Relaxed structures: NbN

Biaxial strain was applied to NbN in the (0001) plane. Positive strain is tensile. The atoms and the rest of the lattice relaxed, so that the only stress is the imposed one.

NbN (P63/mmc), -0.5% biaxial strain in the (0001) plane, relaxed in PBEsol (VASP):
{"group": "P6_3/mmc", "cell": {"a": 2.943, "c": 5.519}, "sites": [["N", "2a", 0, 0, 0], ["Nb", "2c", "1/3", "2/3", 0.25]]}

NbN (P63/mmc), +0.5% biaxial strain in the (0001) plane, relaxed in PBEsol (VASP):
{"group": "P6_3/mmc", "cell": {"a": 2.972, "c": 5.489}, "sites": [["N", "2a", 0, 0, 0], ["Nb", "2c", "1/3", "2/3", 0.25]]}

NbN (P63/mmc), +1% biaxial strain in the (0001) plane, other dimensions held, relaxed in PBEsol (VASP):
{"group": "P6_3/mmc", "cell": {"a": 2.987, "c": 5.504}, "sites": [["N", "2a", 0, 0, 0], ["Nb", "2c", "1/3", "2/3", 0.25]]}
